Relaxed structures: AuSn

In AuSn, every Au atom was replaced by Co, Cu or Ag. Each began in the structure of AuSn, and the atoms and the lattice relaxed within its symmetry.

AuSn (P21/m), relaxed in r2SCAN (our DFT code):
{"group": "P2_1/m", "cell": {"a": 4.295, "b": 3.762, "c": 5.62, "beta": 103.24}, "sites": [["Au", "2e", 0.173, 0.25, 0.1985], ["Sn", "2e", 0.3088, 0.25, 0.7121]]}

AuSn (P21/m), relaxed in optPBE-vdW (VASP):
{"group": "P2_1/m", "cell": {"a": 4.321, "b": 3.876, "c": 5.756, "beta": 103.72}, "sites": [["Au", "2e", 0.1669, 0.25, 0.2004], ["Sn", "2e", 0.3148, 0.25, 0.7141]]}

AuSn (P21/m), relaxed in r2SCAN+rVV10 (our DFT code):
{"group": "P2_1/m", "cell": {"a": 4.286, "b": 3.711, "c": 5.601, "beta": 103.64}, "sites": [["Au", "2e", 0.1718, 0.25, 0.1957], ["Sn", "2e", 0.3087, 0.25, 0.7101]]}

AuSn (P21/m), relaxed in HSE06 (our DFT code):
{"group": "P2_1/m", "cell": {"a": 4.437, "b": 3.632, "c": 5.615, "beta": 103.51}, "sites": [["Au", "2e", 0.1713, 0.25, 0.1927], ["Sn", "2e", 0.3094, 0.25, 0.7074]]}

AuSn (P21/m), relaxed in LDA (SIESTA):
{"group": "P2_1/m", "cell": {"a": 4.362, "b": 3.547, "c": 5.626, "beta": 104.64}, "sites": [["Au", "2e", 0.1637, 0.25, 0.1891], ["Sn", "2e", 0.3128, 0.25, 0.7053]]}

CoSn (P21/m), relaxed in r2SCAN (our DFT code):
{"group": "P2_1/m", "cell": {"a": 3.507, "b": 3.854, "c": 5.008, "beta": 110.5}, "sites": [["Co", "2e", 0.0721, 0.25, 0.1442], ["Sn", "2e", 0.3535, 0.25, 0.7068]]}

CoSn (started in P21/m), relaxed in PBEsol (our DFT code) (doubtful: it relaxed to a cell whose proportions differ from the given one's by over 8%):
{"group": "Cmcm", "cell": {"a": 3.441, "b": 9.402, "c": 3.857}, "sites": [["Co", "4c", 0, 0.0731, 0.75], ["Sn", "4c", 0, 0.3536, 0.75]]}

CoSn (P21/m), relaxed in optPBE-vdW (VASP):
{"group": "P2_1/m", "cell": {"a": 3.564, "b": 3.892, "c": 5.1, "beta": 110.45}, "sites": [["Co", "2e", 0.0725, 0.25, 0.145], ["Sn", "2e", 0.3537, 0.25, 0.7074]]}

CoSn (started in P21/m), relaxed in r2SCAN+rVV10 (our DFT code):
{"group": "Cmcm", "cell": {"a": 3.47, "b": 9.368, "c": 3.851}, "sites": [["Co", "4c", 0, 0.0726, 0.75], ["Sn", "4c", 0, 0.3534, 0.75]]}

CoSn (P21/m), relaxed in HSE06 (our DFT code):
{"group": "P2_1/m", "cell": {"a": 3.383, "b": 3.862, "c": 5.013, "beta": 109.69}, "sites": [["Co", "2e", 0.0771, 0.25, 0.1537], ["Sn", "2e", 0.3533, 0.25, 0.7066]]}

CuSn (P21/m), relaxed in r2SCAN (our DFT code):
{"group": "P2_1/m", "cell": {"a": 3.846, "b": 4.099, "c": 5.01, "beta": 112.5}, "sites": [["Cu", "2e", 0.0763, 0.75, 0.1526], ["Sn", "2e", 0.3642, 0.75, 0.7264]]}

CuSn (P21/m), relaxed in optPBE-vdW (VASP):
{"group": "P2_1/m", "cell": {"a": 3.832, "b": 4.149, "c": 5.194, "beta": 110.96}, "sites": [["Cu", "2e", 0.0766, 0.75, 0.1524], ["Sn", "2e", 0.3626, 0.75, 0.7186]]}

CuSn (P21/m), relaxed in r2SCAN+rVV10 (our DFT code):
{"group": "P2_1/m", "cell": {"a": 3.807, "b": 4.056, "c": 5.008, "beta": 112.1}, "sites": [["Cu", "2e", 0.0771, 0.75, 0.1538], ["Sn", "2e", 0.3639, 0.75, 0.7246]]}

CuSn (P21/m), relaxed in HSE06 (our DFT code):
{"group": "P2_1/m", "cell": {"a": 3.851, "b": 4.112, "c": 5.064, "beta": 112.11}, "sites": [["Cu", "2e", 0.0762, 0.25, 0.1541], ["Sn", "2e", 0.3633, 0.25, 0.7252]]}

AgSn (P21/m), relaxed in r2SCAN (our DFT code):
{"group": "P2_1/m", "cell": {"a": 4.761, "b": 3.303, "c": 5.944, "beta": 109.98}, "sites": [["Ag", "2e", 0.1951, 0.25, 0.1896], ["Sn", "2e", 0.2664, 0.25, 0.7077]]}

AgSn (P21/m), relaxed in PBEsol (our DFT code):
{"group": "P2_1/m", "cell": {"a": 4.699, "b": 3.272, "c": 5.828, "beta": 108.51}, "sites": [["Ag", "2e", 0.1845, 0.25, 0.188], ["Sn", "2e", 0.2805, 0.25, 0.7074]]}

AgSn (P21/m), relaxed in optPBE-vdW (VASP):
{"group": "P2_1/m", "cell": {"a": 4.81, "b": 3.392, "c": 5.984, "beta": 108.91}, "sites": [["Ag", "2e", 0.1861, 0.25, 0.1883], ["Sn", "2e", 0.2779, 0.25, 0.7076]]}

AgSn (P21/m), relaxed in r2SCAN+rVV10 (our DFT code):
{"group": "P2_1/m", "cell": {"a": 4.738, "b": 3.277, "c": 5.901, "beta": 109.94}, "sites": [["Ag", "2e", 0.1949, 0.25, 0.19], ["Sn", "2e", 0.2676, 0.25, 0.7082]]}

AgSn (P21/m), relaxed in HSE06 (our DFT code):
{"group": "P2_1/m", "cell": {"a": 4.894, "b": 3.255, "c": 6.02, "beta": 112.96}, "sites": [["Ag", "2e", 0.2027, 0.25, 0.2022], ["Sn", "2e", 0.2653, 0.25, 0.7235]]}

AgSn (P21/m), relaxed in LDA (SIESTA):
{"group": "P2_1/m", "cell": {"a": 4.688, "b": 3.238, "c": 5.785, "beta": 108.16}, "sites": [["Ag", "2e", 0.1815, 0.25, 0.1869], ["Sn", "2e", 0.2841, 0.25, 0.7069]]}

CoSn (P21/m), held on the lattice of AuSn, spin-polarized, relaxed in r2SCAN (our DFT code):
{"group": "P2_1/m", "cell": {"a": 4.293, "b": 3.763, "c": 5.621, "beta": 103.21}, "sites": [["Co", "2e", 0.0622, 0.25, 0.1162], ["Sn", "2e", 0.4159, 0.25, 0.7481]]}

CoSn (P21/m), held on the lattice of AuSn, spin-polarized, relaxed in PBEsol (our DFT code):
{"group": "P2_1/m", "cell": {"a": 4.304, "b": 3.668, "c": 5.603, "beta": 104.05}, "sites": [["Co", "2e", 0.0721, 0.25, 0.1182], ["Sn", "2e", 0.3961, 0.25, 0.7431]]}

CoSn (P21/m), held on the lattice of AuSn, spin-polarized, relaxed in optPBE-vdW (VASP):
{"group": "P2_1/m", "cell": {"a": 4.321, "b": 3.876, "c": 5.755, "beta": 103.69}, "sites": [["Co", "2e", 0.0682, 0.25, 0.1033], ["Sn", "2e", 0.4177, 0.25, 0.7537]]}

CoSn (P21/m), held on the lattice of AuSn, spin-polarized, relaxed in r2SCAN+rVV10 (our DFT code):
{"group": "P2_1/m", "cell": {"a": 4.286, "b": 3.711, "c": 5.601, "beta": 103.64}, "sites": [["Co", "2e", 0.0679, 0.25, 0.1224], ["Sn", "2e", 0.403, 0.25, 0.7413]]}

CoSn (P21/m), held on the lattice of AuSn, spin-polarized, relaxed in HSE06 (our DFT code):
{"group": "P2_1/m", "cell": {"a": 4.437, "b": 3.634, "c": 5.613, "beta": 103.51}, "sites": [["Co", "2e", 0.107, 0.25, 0.1688], ["Sn", "2e", 0.3522, 0.25, 0.7178]]}
